Relaxed structures from a DFT study of interstitial F in BaTiO3 (R3m)

They can include metastable forms and reference structures, such as a clean host or a free molecule. Learned potentials proposed many of the starting structures, and made any amorphous part.

A periodic cell (Ba12FO36Ti12, charge -1), relaxed in r2SCAN:
61
Lattice="-5.6797 6.5584 -4.6628 2.8399 8.198 4.6628 5.6797 6.5584 -4.6628" pbc="T T T"
Ba -0.023 9.857 -6.971
O -2.871 9.808 -6.878
O 2.804 9.843 -6.906
O 1.399 12.329 -6.891
O -1.37 12.413 -6.906
O 0.055 14.833 -6.871
Ti 0.046 13.146 -5.875
Ti -2.935 8.213 -5.793
Ti 2.899 8.297 -5.765
Ba -0.022 6.575 -4.652
O 2.722 16.402 -4.672
O -2.832 6.54 -4.56
Ba 5.656 6.537 -4.632
O 2.779 6.566 -4.585
O 1.376 9.05 -4.568
O 4.181 8.993 -4.647
O 0.002 11.47 -4.573
Ba 2.866 11.498 -4.62
O 1.378 13.933 -4.566
O 4.194 13.973 -4.576
O -1.426 9.047 -4.543
Ba -0.109 16.312 -4.442
O 1.432 18.962 -4.431
Ti -0.034 9.872 -3.539
Ti 2.806 14.829 -3.499
Ti 5.935 9.945 -3.359
O -3.606 10.268 -2.843
Ba -0.011 3.305 -2.284
Ba -2.759 8.031 -2.267
Ba 2.858 8.222 -2.318
O 4.099 10.629 -2.293
Ba -0.037 13.124 -2.288
Ba 5.563 13.348 -2.348
O 1.371 15.59 -2.251
O 4.129 15.625 -2.324
O -1.346 5.706 -2.184
O 1.4 5.765 -2.226
O 0.01 8.167 -2.232
O -1.315 10.722 -2.17
O 1.406 10.675 -2.224
O 2.79 13.1 -2.234
O -1.451 15.532 -2.217
F 6.294 11.156 -1.604
Ti -2.942 11.355 -1.367
Ti 0.03 6.576 -1.228
Ti 2.836 11.47 -1.248
Ba 2.914 5.02 -0.118
O 1.302 2.361 -0.037
Ba -0.032 9.861 0.033
O 1.401 7.412 0.09
O 4.191 7.415 0.119
O 2.797 9.82 0.127
O -1.394 12.32 0.109
O 1.381 12.313 0.108
O 4.266 12.313 0.089
O 0.061 4.882 0.201
Ti 2.786 8.224 1.126
Ti -0.034 13.059 1.091
Ti 5.664 13.11 1.071
O 2.729 6.454 2.416
O 1.362 9.046 2.416

A periodic cell (Ba12FO36Ti12, charge +1), relaxed in r2SCAN:
61
Lattice="-5.6797 6.5584 -4.6628 2.8399 8.198 4.6628 5.6797 6.5584 -4.6628" pbc="T T T"
Ba 0.031 9.96 -6.969
O 2.815 9.9 -6.942
O 1.357 12.364 -6.921
Ti -0.041 13.172 -5.919
Ti -3.062 8.124 -5.641
Ba 2.782 11.514 -4.674
O -2.915 6.611 -4.56
Ba -0.011 6.605 -4.618
O 2.805 6.619 -4.611
Ba 5.594 6.573 -4.641
O -1.47 9.06 -4.558
O 1.358 9.081 -4.592
O 4.25 9.085 -4.587
O -0.052 11.485 -4.57
O 4.251 13.949 -4.612
O 1.425 13.966 -4.634
O 2.813 16.384 -4.574
Ti 2.848 14.744 -3.664
Ti -0.068 9.851 -3.599
Ti 5.548 9.923 -3.546
O 1.013 16.477 -2.431
Ba -0.068 3.324 -2.329
O -1.43 5.794 -2.268
O 1.365 5.848 -2.273
O 4.228 5.8 -2.252
Ba -2.887 8.238 -2.302
O 5.634 8.213 -2.261
Ba 2.791 8.258 -2.317
O 4.216 10.7 -2.289
Ba -0.091 13.1 -2.34
O 2.851 13.088 -2.279
Ba 5.649 13.162 -2.346
O 4.282 15.646 -2.275
F 2.6 3.552 -2.191
O -0.042 8.231 -2.244
O -1.5 10.707 -2.24
O 1.411 10.715 -2.244
O 7.075 10.705 -2.243
O 1.549 15.168 -2.185
Ti -0.035 6.604 -1.266
Ti -2.895 11.5 -1.252
Ti 2.767 11.543 -1.253
Ti 5.623 16.412 -1.268
Ba 5.579 9.879 -0.065
Ba 2.799 4.996 0.028
Ba -0.03 9.874 -0.015
O 1.377 2.511 0.065
O -0.025 4.923 0.074
O 1.413 7.439 0.093
O 4.205 7.442 0.095
O 2.807 9.868 0.093
O 7.013 12.349 0.127
O -1.421 12.359 0.094
O 1.365 12.373 0.06
O 4.251 12.374 0.085
Ti 5.63 13.241 1.04
Ti 2.804 8.256 1.086
Ti -0.038 13.085 1.128
O 2.781 6.564 2.438
O 1.358 9.096 2.414
O 4.201 9.06 2.47

A periodic cell (Ba12FO36Ti12, charge +3), relaxed in r2SCAN:
61
Lattice="-5.6797 6.5584 -4.6628 2.8399 8.198 4.6628 5.6797 6.5584 -4.6628" pbc="T T T"
Ba -0.055 9.909 -6.987
O 2.798 9.91 -6.956
O 1.365 12.345 -6.937
Ti -0.071 13.18 -5.928
Ti 2.777 8.264 -5.814
Ti -3.059 8.213 -5.481
Ba 2.76 11.514 -4.668
O -2.895 6.635 -4.596
O 2.803 6.62 -4.603
Ba 5.583 6.559 -4.619
O -1.503 9.059 -4.63
O 1.352 9.064 -4.633
O 4.207 9.078 -4.615
O -0.055 11.471 -4.575
O 1.425 13.989 -4.595
O 2.819 16.385 -4.594
Ba 0.002 6.572 -4.507
Ti 2.908 14.722 -3.751
Ti -0.07 9.918 -3.549
Ti 5.514 9.968 -3.529
O 0.859 16.082 -2.465
Ba -0.052 3.334 -2.332
O -1.424 5.785 -2.264
Ba -2.886 8.246 -2.276
O -0.038 8.214 -2.265
O 5.626 8.206 -2.252
Ba 2.777 8.263 -2.314
O -1.476 10.709 -2.278
O 1.38 10.714 -2.277
O 4.194 10.709 -2.323
O 7.074 10.718 -2.262
O 2.844 13.091 -2.295
Ba -0.074 13.166 -2.329
Ba 5.658 13.165 -2.33
O 4.313 15.623 -2.297
F 2.7 3.466 -2.217
O 1.39 5.805 -2.248
O 4.235 5.793 -2.246
O 1.905 15.325 -2.124
Ti -0.042 6.597 -1.263
Ti -2.898 11.521 -1.26
Ti 2.709 11.569 -1.211
Ba 5.557 9.93 -0.134
Ba 2.786 5.014 0.028
O -1.385 7.375 0.021
Ba -0.034 9.884 -0.02
O 1.37 12.358 0.03
O 1.323 2.521 0.109
O -0.041 4.922 0.073
O 1.424 7.449 0.093
O 4.214 7.455 0.09
O 2.794 9.876 0.06
O 7.019 12.346 0.108
O -1.423 12.36 0.082
O 4.252 12.376 0.085
Ti 5.626 13.227 1.044
Ti 2.795 8.262 1.063
Ti -0.097 13.058 1.187
O 2.803 6.574 2.438
O 1.347 9.101 2.41
O 4.2 9.123 2.462

A periodic cell (Ba12FO36Ti12, atomic moments summing to 0.9 μB), relaxed in r2SCAN:
61
Lattice="-5.6797 6.5584 -4.6628 2.8399 8.198 4.6628 5.6797 6.5584 -4.6628" pbc="T T T"
O -2.816 9.821 -6.901
O 2.812 9.817 -6.886
Ba 0.007 9.883 -6.916
O 1.382 12.322 -6.896
O -1.426 12.354 -6.849
Ti -0.048 13.18 -5.873
Ti -2.8 8.274 -5.823
O -2.832 6.504 -4.564
Ba 0.01 6.584 -4.611
Ba 5.657 6.571 -4.599
O -1.467 9.027 -4.565
O 4.182 9.023 -4.589
Ba 2.77 11.524 -4.631
O 1.414 13.97 -4.552
O 2.809 6.567 -4.537
O 1.339 9.06 -4.527
O -0.035 11.451 -4.51
O 4.205 13.975 -4.534
O 2.816 16.413 -4.541
O 1.45 18.99 -4.409
Ti -0.013 9.845 -3.522
Ti 5.467 9.897 -3.517
Ti 2.803 14.823 -3.518
Ti -2.786 5.015 -3.447
O -4.067 9.849 -3.407
O -1.412 15.516 -2.353
Ba -0.009 3.328 -2.329
O -1.474 5.713 -2.283
Ba 2.795 8.215 -2.279
O 4.231 10.668 -2.257
Ba 0.01 13.152 -2.294
Ba 5.632 13.223 -2.276
O 1.357 5.768 -2.211
Ba -2.793 8.135 -2.199
O -0.045 8.194 -2.217
O 5.603 8.189 -2.208
O -1.509 10.697 -2.186
O 1.414 10.683 -2.209
O -2.86 13.122 -2.213
O 2.825 13.084 -2.207
O 1.418 15.569 -2.248
O 4.248 15.614 -2.207
F 6.879 11.067 -1.722
Ti 2.767 11.528 -1.162
Ti 5.684 16.42 -1.213
Ti 0.075 6.6 -1.101
Ti -2.689 11.603 -1.07
O 1.268 2.205 -0.33
Ba 2.883 5.033 0.007
O -0.117 4.939 0.078
O 1.356 7.369 0.067
O 4.215 7.402 0.088
Ba 0.007 9.849 0.062
O 2.814 9.812 0.099
Ba 5.641 9.855 0.101
O -1.431 12.303 0.092
O 1.399 12.297 0.079
O 4.287 12.316 0.097
Ti 5.687 13.139 1.126
Ti 2.925 8.264 1.207
O 1.382 9.05 2.43

A periodic cell (Ba12FO36Ti12, charge +2, atomic moments summing to 0.9 μB), relaxed in r2SCAN:
61
Lattice="-5.6797 6.5584 -4.6628 2.8399 8.198 4.6628 5.6797 6.5584 -4.6628" pbc="T T T"
Ba -0.024 9.921 -6.979
O 2.804 9.9 -6.954
O 1.37 12.336 -6.93
Ti -0.07 13.175 -5.91
Ti -3.073 8.185 -5.505
Ba 2.772 11.512 -4.672
O -2.909 6.625 -4.568
O 2.803 6.619 -4.61
Ba 5.587 6.57 -4.631
O -1.504 9.054 -4.617
O 1.33 9.083 -4.607
O 4.221 9.08 -4.604
O -0.059 11.48 -4.575
O 1.438 13.986 -4.595
O 2.819 16.391 -4.576
Ba 0.004 6.587 -4.549
Ti 2.913 14.735 -3.713
Ti -0.042 9.877 -3.579
Ti 5.5 9.952 -3.526
O 0.912 16.252 -2.462
Ba -0.052 3.329 -2.33
O -1.421 5.79 -2.271
O 1.38 5.825 -2.267
Ba -2.893 8.241 -2.27
O -0.048 8.225 -2.266
O 5.636 8.198 -2.255
Ba 2.778 8.259 -2.317
O -1.498 10.715 -2.254
O 1.387 10.719 -2.269
O 4.209 10.69 -2.315
O 7.079 10.722 -2.253
Ba -0.091 13.139 -2.339
O 2.864 13.082 -2.288
Ba 5.656 13.165 -2.345
O 4.291 15.632 -2.286
F 2.669 3.509 -2.207
O 4.241 5.8 -2.246
O 1.724 15.212 -2.144
Ti -0.033 6.589 -1.264
Ti -2.888 11.514 -1.263
Ti 2.712 11.584 -1.22
Ti 5.637 16.41 -1.239
Ba 5.559 9.909 -0.139
Ba 2.79 5.014 0.025
O -1.394 7.385 0.023
Ba -0.022 9.876 -0.02
O 1.371 12.368 0.033
O 1.343 2.526 0.105
O -0.034 4.927 0.068
O 1.426 7.445 0.091
O 4.219 7.452 0.088
O 2.803 9.87 0.077
O -1.42 12.362 0.092
O 4.253 12.374 0.081
O 7.013 12.35 0.124
Ti 5.627 13.229 1.04
Ti 2.801 8.263 1.073
Ti -0.091 13.071 1.186
O 2.797 6.583 2.436
O 1.36 9.102 2.415
O 4.222 9.111 2.466

A periodic cell (Ba12FO36Ti12, charge -1), relaxed in r2SCAN:
61
Lattice="-5.6797 6.5584 -4.6628 2.8399 8.198 4.6628 5.6797 6.5584 -4.6628" pbc="T T T"
O -1.397 12.329 -6.975
O 1.386 12.368 -6.929
O 1.432 17.245 -6.93
Ti -0.057 13.139 -5.915
Ba 0.038 6.623 -4.668
O 2.855 6.601 -4.694
Ba 2.837 11.495 -4.704
Ba 0.073 16.408 -4.651
O -3.023 6.814 -4.584
O -1.391 9.071 -4.611
O 1.413 9.066 -4.622
O 4.288 9.069 -4.622
O 0.046 11.426 -4.617
O -1.356 13.718 -4.569
O 1.459 13.966 -4.587
O 4.244 13.972 -4.594
O 2.839 16.382 -4.579
Ti 0.014 9.851 -3.615
Ti 5.678 9.874 -3.564
Ti 2.827 14.747 -3.578
Ba 2.826 8.175 -2.431
Ba -0.009 13.118 -2.353
Ba 5.704 13.149 -2.359
O -2.824 3.336 -2.338
O 2.847 3.37 -2.331
O 1.395 5.788 -2.3
Ba -2.854 8.237 -2.331
O 0.006 8.203 -2.271
O 5.652 8.213 -2.251
O -1.444 10.69 -2.275
O 1.468 10.699 -2.271
O 4.265 10.734 -2.329
O -2.835 13.089 -2.259
O 2.877 13.103 -2.291
O -1.4 15.623 -2.306
O 4.293 15.629 -2.287
Ba 2.836 18.044 -2.34
Ba 0.056 3.346 -2.225
O -1.414 5.818 -2.231
O 1.402 15.596 -2.248
Ti -0.002 6.582 -1.254
Ti -2.822 11.52 -1.259
Ti 2.899 11.485 -1.301
Ti 5.714 16.357 -1.281
Ti -0.025 16.319 -1.188
O 3.275 9.386 -0.218
O 1.165 12.975 -0.084
Ba 2.846 4.913 -0.024
O 1.453 7.374 0.049
Ba -0.107 9.794 -0.046
O 4.269 12.325 0.033
O 7.061 12.335 0.036
O 1.377 2.571 0.056
O 0.003 4.942 0.064
O -1.474 12.342 0.061
F 1.947 10.995 0.323
Ti 2.906 8.18 1.006
Ti 5.67 13.046 1.102
Ti -0.071 13.12 1.147
O 1.422 9.077 2.33
Ba 2.811 8.222 4.634

A periodic cell (Ba12FO36Ti12, charge -1), relaxed in r2SCAN:
61
Lattice="-5.6797 6.5584 -4.6628 2.8399 8.198 4.6628 5.6797 6.5584 -4.6628" pbc="T T T"
Ba 0.004 13.135 -9.256
O 1.485 12.239 -6.999
O -2.817 9.837 -6.894
O 2.905 9.817 -6.881
Ba 0.003 9.873 -6.924
O -1.383 12.32 -6.893
O 0.016 14.739 -6.875
O 1.537 17.238 -6.86
Ti 2.746 8.263 -5.752
Ti -0.094 13.144 -5.759
O 0.203 11.453 -4.725
O -2.815 6.515 -4.554
Ba 0.009 6.601 -4.584
O -4.272 9.043 -4.554
O 1.506 9.012 -4.604
Ba 2.878 11.523 -4.619
O -1.346 13.874 -4.579
O 4.267 13.996 -4.554
O 1.43 18.915 -4.576
O 2.88 6.561 -4.544
O 4.305 9.033 -4.545
O -1.386 9.097 -4.518
O 1.47 13.947 -4.549
O 2.57 16.432 -4.211
Ti -2.894 4.932 -3.488
Ti 5.65 9.842 -3.525
Ti -0.12 10.047 -3.474
Ti 2.849 14.806 -3.523
O -1.319 11.242 -2.774
Ba -2.958 8.071 -2.366
Ba 0.022 3.325 -2.276
Ba 2.83 8.239 -2.262
Ba 5.684 13.129 -2.281
O -1.374 5.767 -2.215
O 1.396 5.79 -2.239
O 0.049 8.201 -2.239
O 1.436 10.701 -2.224
O 4.281 10.67 -2.225
O 2.875 13.101 -2.196
O -2.857 13.161 -2.171
Ba 0.08 13.25 -2.243
O -1.362 15.609 -2.216
O 4.333 15.581 -2.194
O 1.408 15.592 -2.086
F -1.713 9.793 -1.254
Ti -0.016 6.659 -1.229
Ti -2.765 11.482 -1.244
Ti 2.824 11.531 -1.172
Ti 0.015 16.428 -1.194
Ba 2.743 4.962 -0.047
Ba 5.664 9.855 0.041
O 0.012 4.892 0.149
O 1.475 7.406 0.123
O 2.9 9.793 0.126
O -1.343 12.247 0.054
O 1.5 12.291 0.092
O 4.319 12.33 0.109
Ba 0.161 9.863 0.207
Ti 5.711 13.131 1.106
Ti 2.788 8.235 1.253
O 1.52 9.003 2.423

A periodic cell (Ba26FO78Ti26, charge -1), relaxed in r2SCAN:
131
Lattice="-2.8399 11.4772 -4.6628 -8.5196 -1.6396 -9.3255 -5.6797 6.5584 9.3255" pbc="T T T"
O -9.965 9.031 -11.547
Ti -11.378 9.834 -10.557
Ba -8.477 8.19 -9.301
O -8.545 3.224 -9.241
O -9.98 5.745 -9.236
O -11.355 8.174 -9.226
O -12.799 10.668 -9.21
O -9.923 10.679 -9.219
O -7.134 10.693 -9.229
O -14.187 13.086 -9.235
Ti -8.522 1.623 -8.233
Ti -11.325 6.578 -8.225
Ti -8.565 11.49 -8.234
Ba -8.483 4.924 -6.997
Ba -11.357 9.838 -6.982
Ba -5.748 10.027 -7.021
O -8.519 -0.019 -6.888
O -9.938 2.473 -6.89
O -7.062 2.498 -6.898
O -11.337 4.891 -6.889
O -5.63 4.941 -6.87
O -7.272 7.337 -6.949
O -12.793 7.372 -6.887
O -9.978 7.387 -6.897
O -8.538 9.822 -6.896
O -12.715 12.304 -6.89
O -9.947 12.313 -6.894
F -5.041 7.847 -6.268
Ti -11.319 3.287 -5.923
Ti -5.655 3.28 -5.879
Ti -8.494 8.184 -5.915
Ti -11.379 13.111 -5.893
Ba -8.527 1.633 -4.652
Ba -2.856 11.429 -4.658
O -5.698 1.619 -4.568
O -9.94 4.092 -4.554
Ba -11.348 6.558 -4.645
O -12.771 9.009 -4.568
O -9.995 9.023 -4.554
O -7.098 9.009 -4.577
Ba -14.201 11.471 -4.63
O -11.363 11.452 -4.559
Ba -8.525 11.471 -4.649
O -5.706 11.464 -4.553
O -12.782 13.945 -4.562
O -9.899 13.953 -4.562
O -7.157 4.093 -4.549
O -4.263 4.07 -4.542
Ba -5.765 6.437 -4.461
O -8.554 6.509 -4.541
O -15.561 13.957 -4.544
O -4.248 9.105 -4.414
Ti -11.353 9.842 -3.566
Ti -5.686 9.819 -3.577
Ti -14.227 14.726 -3.569
Ti -8.563 4.892 -3.547
Ti -2.791 4.939 -3.537
Ba -11.389 3.256 -2.306
Ba -5.688 3.276 -2.316
O -1.477 5.736 -2.311
Ba -14.199 8.214 -2.311
Ba -8.536 8.19 -2.32
Ba -2.838 8.185 -2.329
O -12.816 10.648 -2.252
O -9.923 10.632 -2.268
Ba -11.354 13.128 -2.294
Ba -5.681 13.103 -2.318
O -4.247 0.885 -2.218
O -8.533 3.252 -2.227
O -2.839 3.265 -2.223
O -12.784 5.71 -2.216
O -9.986 5.727 -2.225
O -7.108 5.741 -2.18
O -4.311 5.754 -2.216
O -11.38 8.14 -2.216
O -5.714 8.168 -2.196
O -7.149 10.667 -2.208
O -4.255 10.697 -2.187
O -14.207 13.096 -2.248
O -8.521 13.083 -2.245
O -12.725 15.587 -2.182
Ti -2.844 1.675 -1.217
Ti -11.376 6.531 -1.223
Ti -5.684 6.565 -1.189
Ti -14.102 11.529 -1.17
Ti -8.55 11.477 -1.239
Ba -8.446 14.843 -0.124
Ba -8.534 4.897 0.015
Ba -2.827 4.942 -0.003
Ba -11.37 9.829 0.017
Ba -5.679 9.835 0.01
O -12.849 12.243 0.014
O -10.075 12.188 -0.042
O -4.273 2.485 0.095
O -1.407 2.464 0.115
O -11.356 4.898 0.112
O -5.68 4.895 0.108
O -12.811 7.37 0.106
O -9.92 7.366 0.103
O -7.126 7.362 0.118
O -4.253 7.39 0.113
O -8.52 9.77 0.103
O -7.087 12.31 0.109
O -11.292 14.702 0.189
Ti -5.675 3.282 1.074
Ti -8.52 8.162 1.085
Ti -5.715 13.123 1.098
Ti -11.078 13.173 1.233
O -9.25 13.528 1.803
Ba -11.372 6.546 2.346
Ba -5.658 6.564 2.34
O -7.118 4.129 2.425
O -4.19 4.127 2.388
O -8.526 6.532 2.432
O -9.97 9.006 2.44
O -7.04 8.967 2.444
Ba -8.438 11.29 2.379
O -5.664 11.418 2.435
O -8.59 16.253 2.417
O -6.954 13.968 2.497
Ti -8.601 14.588 3.267
Ti -8.51 4.947 3.423
Ti -5.632 9.824 3.429
Ba -8.525 8.212 4.682
O -8.597 13.086 4.664
O -7.081 5.783 4.754
O -4.289 5.766 4.771
O -5.67 8.174 4.782
O -7.138 10.655 4.762
Ti -5.673 6.584 5.752
O -7.122 7.408 7.104

A periodic cell (Ba26FO78Ti26, charge +1), relaxed in r2SCAN:
131
Lattice="-2.8399 11.4772 -4.6628 -8.5196 -1.6396 -9.3255 -5.6797 6.5584 9.3255" pbc="T T T"
Ba -11.358 9.84 -13.977
O -9.881 4.104 -11.58
O -9.97 9.055 -11.552
Ti -11.374 9.853 -10.562
Ba -8.535 8.187 -9.317
O -8.52 3.251 -9.22
O -9.983 5.742 -9.225
O -11.381 8.165 -9.224
O -12.812 10.679 -9.225
O -9.933 10.666 -9.227
O -7.137 10.661 -9.227
O -14.209 13.094 -9.216
Ti -8.519 1.629 -8.232
Ti -11.388 6.545 -8.238
Ti -8.532 11.46 -8.242
Ba -8.534 4.917 -6.989
Ba -11.371 9.83 -6.99
Ba -5.693 9.829 -7.001
O -8.53 -0.017 -6.891
O -9.967 2.475 -6.874
O -7.073 2.468 -6.892
O -11.367 4.889 -6.88
O -5.688 4.876 -6.903
O -12.804 7.383 -6.894
O -9.929 7.39 -6.889
O -7.149 7.397 -6.907
O -8.538 9.809 -6.901
O -12.775 12.307 -6.894
O -9.984 12.297 -6.895
Ti -11.37 3.278 -5.886
Ti -5.697 3.284 -5.894
Ti -8.546 8.199 -5.91
Ti -11.381 13.1 -5.912
Ba -8.526 1.64 -4.655
Ba -11.367 6.555 -4.653
Ba -5.739 6.557 -4.727
Ba -14.2 11.478 -4.66
Ba -8.545 11.467 -4.671
O -5.685 1.601 -4.573
O -7.119 4.112 -4.558
O -4.213 4.075 -4.629
O -8.525 6.529 -4.55
O -12.759 9.029 -4.568
O -9.971 9.031 -4.562
O -7.083 9.054 -4.561
O -11.371 11.452 -4.565
O -5.689 11.485 -4.581
O -12.815 13.944 -4.563
O -15.605 13.951 -4.557
O -9.919 13.956 -4.552
O -9.917 4.114 -4.549
O -4.312 9.029 -4.522
Ti -2.789 4.865 -3.657
Ti -8.53 4.919 -3.557
Ti -11.379 9.834 -3.58
Ti -5.693 9.921 -3.621
Ti -14.205 14.75 -3.571
O -4.637 6.602 -2.41
Ba -5.717 3.207 -2.334
O -2.797 3.209 -2.269
Ba -11.373 3.28 -2.321
Ba -14.191 8.19 -2.32
Ba -8.567 8.204 -2.329
Ba -2.757 8.281 -2.3
Ba -11.385 13.105 -2.321
Ba -5.68 13.134 -2.313
O -4.244 0.824 -2.236
O -8.532 3.242 -2.227
O -4.094 5.295 -2.162
O -7.12 5.737 -2.168
O -12.769 5.75 -2.223
O -9.979 5.751 -2.225
O -11.367 8.17 -2.228
F -5.894 8.433 -2.166
O -12.795 10.666 -2.234
O -9.919 10.684 -2.23
O -7.148 10.741 -2.248
O -4.254 10.683 -2.231
O -14.198 13.092 -2.23
O -8.542 13.13 -2.244
O -12.77 15.584 -2.232
Ti -2.84 1.646 -1.269
Ti -14.208 11.458 -1.252
Ti -11.376 6.551 -1.245
Ti -8.532 11.467 -1.238
Ti -5.866 6.436 -0.945
Ba -8.589 4.881 0.036
Ba -11.382 9.845 0.001
Ba -5.688 9.875 0.042
Ba -8.532 14.76 0.024
O -4.304 2.496 0.1
O -1.397 2.471 0.104
O -11.37 4.891 0.103
O -5.733 4.923 0.137
Ba -2.796 4.896 0.074
O -12.805 7.388 0.107
O -9.91 7.394 0.101
O -7.118 7.395 0.087
O -4.281 7.375 0.131
O -8.525 9.811 0.092
O -12.761 12.311 0.102
O -9.972 12.318 0.096
O -7.091 12.322 0.098
O -11.374 14.73 0.097
Ti -8.601 8.234 1.141
Ti -11.377 13.117 1.076
Ti -5.69 13.122 1.089
Ti -5.694 3.191 1.151
Ba -11.376 6.549 2.345
Ba -8.53 11.492 2.319
O -7.14 4.106 2.441
O -4.247 4.116 2.44
O -8.529 6.527 2.425
Ba -5.691 6.554 2.409
O -9.954 9.011 2.396
O -7.085 9.022 2.416
O -5.686 11.447 2.424
O -9.928 13.952 2.441
O -7.135 13.951 2.44
O -8.533 16.361 2.452
Ti -8.533 4.905 3.42
Ti -5.686 9.83 3.41
Ti -8.528 14.749 3.427
Ba -8.527 8.17 4.663
O -7.072 10.624 4.728
O -7.087 5.745 4.771
O -4.291 5.744 4.78
O -5.682 8.156 4.767
O -8.512 13.058 4.765
Ti -5.696 6.553 5.768
O -7.121 7.37 7.098

A periodic cell (Ba26FO78Ti26, atomic moments summing to 0.9 μB), relaxed in r2SCAN:
131
Lattice="-2.8399 11.4772 -4.6628 -8.5196 -1.6396 -9.3255 -5.6797 6.5584 9.3255" pbc="T T T"
O -9.903 4.123 -11.544
O -9.959 9.045 -11.548
Ti -11.351 9.853 -10.553
Ba -8.509 -1.592 -9.284
Ba -8.54 8.227 -9.31
O -8.506 3.256 -9.219
O -9.962 5.764 -9.213
O -11.351 8.188 -9.201
O -12.81 10.698 -9.193
O -9.912 10.688 -9.205
O -7.123 10.692 -9.221
O -14.204 13.093 -9.205
Ti -8.498 1.654 -8.225
Ti -11.34 6.57 -8.22
Ti -8.511 11.505 -8.237
Ba -8.523 4.918 -6.973
Ba -11.35 9.848 -6.971
Ba -5.687 9.928 -6.966
O -8.509 -0.006 -6.874
O -9.948 2.488 -6.877
O -7.071 2.471 -6.883
O -11.341 4.909 -6.876
O -5.725 4.887 -6.877
O -12.771 7.396 -6.879
O -9.881 7.392 -6.893
O -7.085 7.372 -6.926
O -8.494 9.809 -6.886
O -12.759 12.325 -6.884
O -9.954 12.317 -6.886
Ti -11.335 3.301 -5.9
Ti -5.674 3.299 -5.903
Ti -8.531 8.232 -5.869
Ti -11.34 13.118 -5.905
Ba -8.512 1.649 -4.646
O -9.905 4.116 -4.55
O -8.497 6.53 -4.554
Ba -5.692 6.54 -4.554
Ba -11.335 6.573 -4.64
O -12.747 9.016 -4.579
O -9.931 8.999 -4.618
O -7.033 9.021 -4.582
Ba -14.154 11.463 -4.63
O -11.346 11.451 -4.583
Ba -8.487 11.488 -4.648
O -5.672 11.489 -4.556
O -15.584 13.957 -4.554
O -12.798 13.965 -4.555
O -9.898 13.961 -4.563
O -5.676 1.626 -4.548
O -7.118 4.109 -4.541
O -4.219 4.127 -4.543
O -4.19 9.157 -4.377
Ti -8.504 4.921 -3.557
Ti -2.815 4.942 -3.542
Ti -11.281 9.871 -3.542
Ti -5.672 9.871 -3.54
Ti -14.102 14.812 -3.504
O -9.888 10.581 -2.381
Ba -11.318 3.303 -2.316
Ba -5.661 3.291 -2.316
Ba -14.171 8.219 -2.317
Ba -8.488 8.207 -2.313
Ba -2.825 8.211 -2.27
Ba -11.337 13.127 -2.341
O -8.467 13.1 -2.277
Ba -5.66 13.134 -2.319
O -12.777 15.591 -2.254
O -4.223 0.862 -2.226
O -8.509 3.258 -2.221
O -2.818 3.275 -2.217
O -7.065 5.749 -2.209
O -12.745 5.755 -2.22
O -9.949 5.751 -2.22
O -4.267 5.756 -2.205
O -11.342 8.161 -2.236
O -5.672 8.166 -2.194
O -7.087 10.648 -2.25
O -12.783 10.672 -2.247
O -4.243 10.725 -2.157
O -14.191 13.102 -2.235
Ti -2.821 1.669 -1.225
Ti -11.337 6.566 -1.237
Ti -5.666 6.566 -1.207
Ti -14.162 11.493 -1.238
Ti -8.48 11.523 -1.225
O -10.069 12.038 -0.317
Ba -8.487 4.932 0.016
Ba -2.817 4.937 0.016
Ba -11.348 9.807 0.007
Ba -5.672 9.84 0.028
Ba -8.467 14.852 -0.027
O -4.261 2.5 0.089
O -1.386 2.49 0.114
O -11.349 4.893 0.114
O -5.663 4.902 0.118
O -12.792 7.393 0.112
O -9.904 7.378 0.108
O -7.103 7.368 0.122
O -4.226 7.4 0.124
O -8.48 9.772 0.103
O -12.808 12.289 0.063
O -7.101 12.306 0.079
O -11.428 14.768 0.077
Ti -5.653 3.281 1.084
Ti -8.497 8.196 1.099
Ti -5.675 13.12 1.101
Ti -11.512 13.165 1.121
O -9.687 13.137 1.27
O -7.126 4.123 2.441
O -4.207 4.135 2.425
Ba -11.345 6.583 2.355
Ba -5.663 6.575 2.355
O -9.956 9.03 2.444
Ba -8.443 11.372 2.43
O -5.671 11.459 2.437
O -8.517 6.525 2.453
O -7.037 9.004 2.454
O -7.148 13.972 2.479
O -8.491 16.391 2.471
F -10.124 14.345 2.972
Ti -8.488 4.928 3.457
Ti -5.614 9.845 3.457
Ti -8.33 14.877 3.594
Ba -8.5 8.216 4.681
O -7.071 5.761 4.773
O -4.265 5.779 4.782
O -5.658 8.179 4.783
O -7.102 10.684 4.795
O -8.5 13.117 4.79
Ti -5.654 6.584 5.78
O -7.103 7.415 7.101
